Relaxed structures: In2Si2O7

In In2Si2O7, one Si atom in 8 was replaced by Li, Co or Cu. All runs used one cell of 44 atoms, in which the atoms and the lattice relaxed.

Li substituting for Si in In2Si2O7 (Fd-3m), 1 in 8, spin-polarized, relaxed in r2SCAN:
{"group": "P2/m", "cell": {"a": 6.81, "b": 6.64, "c": 9.539, "beta": 91.81}, "sites": [["In", "1a", 0, 0, 0], ["In", "1d", 0.5, 0, 0], ["In", "1f", 0, 0.5, 0.5], ["In", "1h", 0.5, 0.5, 0.5], ["In", "4o", 0.2441, 0.2481, 0.7481], ["Li", "1c", 0, 0, 0.5], ["O", "2m", 0.2409, 0, 0.1837], ["O", "2m", 0.2441, 0, 0.881], ["O", "2m", 0.2778, 0, 0.594], ["O", "2n", 0.2495, 0.5, 0.925], ["O", "2n", 0.2626, 0.5, 0.6218], ["O", "2n", 0.2712, 0.5, 0.3055], ["O", "4o", 0.0494, 0.2332, 0.3623], ["O", "4o", 0.0636, 0.3049, 0.1167], ["O", "4o", 0.4239, 0.1967, 0.3825], ["O", "4o", 0.4502, 0.2978, 0.1252], ["Si", "1b", 0, 0.5, 0], ["Si", "1e", 0.5, 0.5, 0], ["Si", "1g", 0.5, 0, 0.5], ["Si", "4o", 0.2481, 0.2497, 0.2475]]}

Li substituting for Si in In2Si2O7 (Fd-3m), 1 in 8, spin-polarized, relaxed in PBEsol:
{"group": "P2/m", "cell": {"a": 6.812, "b": 6.658, "c": 9.544, "beta": 91.68}, "sites": [["In", "1a", 0, 0, 0], ["In", "1d", 0.5, 0, 0], ["In", "1f", 0, 0.5, 0.5], ["In", "1h", 0.5, 0.5, 0.5], ["In", "4o", 0.2435, 0.2481, 0.7482], ["Li", "1c", 0, 0, 0.5], ["O", "2m", 0.241, 0, 0.1832], ["O", "2m", 0.2444, 0, 0.8809], ["O", "2m", 0.278, 0, 0.5947], ["O", "2n", 0.2493, 0.5, 0.9254], ["O", "2n", 0.2626, 0.5, 0.6224], ["O", "2n", 0.2715, 0.5, 0.3065], ["O", "4o", 0.0483, 0.2319, 0.363], ["O", "4o", 0.0625, 0.3045, 0.1171], ["O", "4o", 0.4236, 0.1966, 0.383], ["O", "4o", 0.4506, 0.2975, 0.1254], ["Si", "1b", 0, 0.5, 0], ["Si", "1e", 0.5, 0.5, 0], ["Si", "1g", 0.5, 0, 0.5], ["Si", "4o", 0.248, 0.2504, 0.248]]}

Li substituting for Si in In2Si2O7 (Fd-3m), 1 in 8, spin-polarized, relaxed in HISS:
{"group": "P2/m", "cell": {"a": 6.797, "b": 6.545, "c": 9.511, "beta": 91.85}, "sites": [["In", "1a", 0, 0, 0], ["In", "1d", 0.5, 0, 0], ["In", "1f", 0, 0.5, 0.5], ["In", "1h", 0.5, 0.5, 0.5], ["In", "4o", 0.2568, 0.2464, 0.7459], ["Li", "1c", 0, 0, 0.5], ["O", "2m", 0.2436, 0, 0.1842], ["O", "2m", 0.246, 0, 0.8817], ["O", "2m", 0.2741, 0, 0.5922], ["O", "2n", 0.2514, 0.5, 0.9191], ["O", "2n", 0.2563, 0.5, 0.307], ["O", "2n", 0.2602, 0.5, 0.6185], ["O", "4o", 0.049, 0.2365, 0.3591], ["O", "4o", 0.0704, 0.303, 0.1132], ["O", "4o", 0.4242, 0.2025, 0.3805], ["O", "4o", 0.4482, 0.2996, 0.1249], ["Si", "1b", 0, 0.5, 0], ["Si", "1e", 0.5, 0.5, 0], ["Si", "1g", 0.5, 0, 0.5], ["Si", "4o", 0.249, 0.2466, 0.2426]]}

Co substituting for Si in In2Si2O7 (Fd-3m), 1 in 8, spin-polarized, relaxed in PBEsol:
{"group": "P2/m", "cell": {"a": 6.719, "b": 6.673, "c": 9.467, "beta": 90.52}, "sites": [["Co", "1c", 0, 0, 0.5], ["In", "1a", 0, 0, 0], ["In", "1d", 0.5, 0, 0], ["In", "1f", 0, 0.5, 0.5], ["In", "1h", 0.5, 0.5, 0.5], ["In", "4o", 0.2489, 0.2498, 0.75], ["O", "2m", 0.2478, 0, 0.18], ["O", "2m", 0.2488, 0, 0.8771], ["O", "2m", 0.2562, 0, 0.5789], ["O", "2n", 0.2498, 0.5, 0.9279], ["O", "2n", 0.2535, 0.5, 0.6243], ["O", "2n", 0.2542, 0.5, 0.3186], ["O", "4o", 0.0503, 0.2055, 0.3719], ["O", "4o", 0.0563, 0.3038, 0.1233], ["O", "4o", 0.4409, 0.196, 0.3769], ["O", "4o", 0.4478, 0.3023, 0.1251], ["Si", "1b", 0, 0.5, 0], ["Si", "1e", 0.5, 0.5, 0], ["Si", "1g", 0.5, 0, 0.5], ["Si", "4o", 0.2512, 0.2504, 0.249]]}

Co substituting for Si in In2Si2O7 (Fd-3m), 1 in 8, spin-polarized, relaxed in HISS:
{"group": "P2/m", "cell": {"a": 6.667, "b": 6.608, "c": 9.375, "beta": 90.5}, "sites": [["Co", "1c", 0, 0, 0.5], ["In", "1a", 0, 0, 0], ["In", "1d", 0.5, 0, 0], ["In", "1f", 0, 0.5, 0.5], ["In", "1h", 0.5, 0.5, 0.5], ["In", "4o", 0.25, 0.2501, 0.7502], ["O", "2m", 0.2483, 0, 0.1801], ["O", "2m", 0.249, 0, 0.8769], ["O", "2m", 0.2566, 0, 0.5788], ["O", "2n", 0.25, 0.5, 0.9276], ["O", "2n", 0.2527, 0.5, 0.6241], ["O", "2n", 0.253, 0.5, 0.3188], ["O", "4o", 0.0503, 0.2043, 0.3721], ["O", "4o", 0.0563, 0.3039, 0.1235], ["O", "4o", 0.4408, 0.1963, 0.3767], ["O", "4o", 0.4475, 0.3026, 0.1249], ["Si", "1b", 0, 0.5, 0], ["Si", "1e", 0.5, 0.5, 0], ["Si", "1g", 0.5, 0, 0.5], ["Si", "4o", 0.2515, 0.2507, 0.2489]]}

Cu substituting for Si in In2Si2O7 (Fd-3m), 1 in 8, spin-polarized, relaxed in r2SCAN:
{"group": "P2/m", "cell": {"a": 6.791, "b": 6.627, "c": 9.454, "beta": 90.69}, "sites": [["Cu", "1c", 0, 0, 0.5], ["In", "1a", 0, 0, 0], ["In", "1d", 0.5, 0, 0], ["In", "1f", 0, 0.5, 0.5], ["In", "1h", 0.5, 0.5, 0.5], ["In", "4o", 0.2523, 0.2493, 0.7501], ["O", "2m", 0.2468, 0, 0.1821], ["O", "2m", 0.2484, 0, 0.88], ["O", "2m", 0.2694, 0, 0.5878], ["O", "2n", 0.2501, 0.5, 0.9266], ["O", "2n", 0.2519, 0.5, 0.3156], ["O", "2n", 0.2549, 0.5, 0.623], ["O", "4o", 0.0459, 0.21, 0.3695], ["O", "4o", 0.0585, 0.3036, 0.1217], ["O", "4o", 0.4314, 0.1983, 0.3797], ["O", "4o", 0.4473, 0.3018, 0.125], ["Si", "1b", 0, 0.5, 0], ["Si", "1e", 0.5, 0.5, 0], ["Si", "1g", 0.5, 0, 0.5], ["Si", "4o", 0.2505, 0.2507, 0.2484]]}

Cu substituting for Si in In2Si2O7 (Fd-3m), 1 in 8, spin-polarized, relaxed in PBEsol:
{"group": "P2/m", "cell": {"a": 6.765, "b": 6.661, "c": 9.49, "beta": 91.1}, "sites": [["Cu", "1c", 0, 0, 0.5], ["In", "1a", 0, 0, 0], ["In", "1d", 0.5, 0, 0], ["In", "1f", 0, 0.5, 0.5], ["In", "1h", 0.5, 0.5, 0.5], ["In", "4o", 0.2496, 0.2501, 0.7503], ["O", "2m", 0.2456, 0, 0.1812], ["O", "2m", 0.2472, 0, 0.8785], ["O", "2m", 0.2634, 0, 0.5852], ["O", "2n", 0.2497, 0.5, 0.9268], ["O", "2n", 0.2565, 0.5, 0.6235], ["O", "2n", 0.2591, 0.5, 0.3155], ["O", "4o", 0.0474, 0.2145, 0.3685], ["O", "4o", 0.0589, 0.3041, 0.1213], ["O", "4o", 0.4355, 0.1963, 0.3787], ["O", "4o", 0.4491, 0.3008, 0.1249], ["Si", "1b", 0, 0.5, 0], ["Si", "1e", 0.5, 0.5, 0], ["Si", "1g", 0.5, 0, 0.5], ["Si", "4o", 0.2515, 0.251, 0.2482]]}

Cu substituting for Si in In2Si2O7 (Fd-3m), 1 in 8, spin-polarized, relaxed in HSE06:
{"group": "P2/m", "cell": {"a": 6.778, "b": 6.61, "c": 9.432, "beta": 90.61}, "sites": [["Cu", "1c", 0, 0, 0.5], ["In", "1a", 0, 0, 0], ["In", "1d", 0.5, 0, 0], ["In", "1f", 0, 0.5, 0.5], ["In", "1h", 0.5, 0.5, 0.5], ["In", "4o", 0.2525, 0.2495, 0.7504], ["O", "2m", 0.247, 0, 0.1821], ["O", "2m", 0.2487, 0, 0.8801], ["O", "2m", 0.2689, 0, 0.5881], ["O", "2n", 0.2501, 0.5, 0.3161], ["O", "2n", 0.2503, 0.5, 0.9264], ["O", "2n", 0.2544, 0.5, 0.6231], ["O", "4o", 0.0456, 0.2085, 0.3706], ["O", "4o", 0.0578, 0.3032, 0.1221], ["O", "4o", 0.4317, 0.1988, 0.3797], ["O", "4o", 0.4474, 0.3017, 0.125], ["Si", "1b", 0, 0.5, 0], ["Si", "1e", 0.5, 0.5, 0], ["Si", "1g", 0.5, 0, 0.5], ["Si", "4o", 0.2504, 0.2508, 0.2485]]}

Cu substituting for Si in In2Si2O7 (Fd-3m), 1 in 8, spin-polarized, relaxed in HISS:
{"group": "P2/m", "cell": {"a": 6.733, "b": 6.576, "c": 9.376, "beta": 90.48}, "sites": [["Cu", "1c", 0, 0, 0.5], ["In", "1a", 0, 0, 0], ["In", "1d", 0.5, 0, 0], ["In", "1f", 0, 0.5, 0.5], ["In", "1h", 0.5, 0.5, 0.5], ["In", "4o", 0.2519, 0.2495, 0.7506], ["O", "2m", 0.2475, 0, 0.182], ["O", "2m", 0.2491, 0, 0.88], ["O", "2m", 0.2683, 0, 0.5879], ["O", "2n", 0.2487, 0.5, 0.3166], ["O", "2n", 0.2503, 0.5, 0.9269], ["O", "2n", 0.2538, 0.5, 0.6235], ["O", "4o", 0.0458, 0.2067, 0.3714], ["O", "4o", 0.057, 0.3031, 0.1226], ["O", "4o", 0.4321, 0.1988, 0.3796], ["O", "4o", 0.4472, 0.3021, 0.1251], ["Si", "1b", 0, 0.5, 0], ["Si", "1e", 0.5, 0.5, 0], ["Si", "1g", 0.5, 0, 0.5], ["Si", "4o", 0.2505, 0.2507, 0.2487]]}
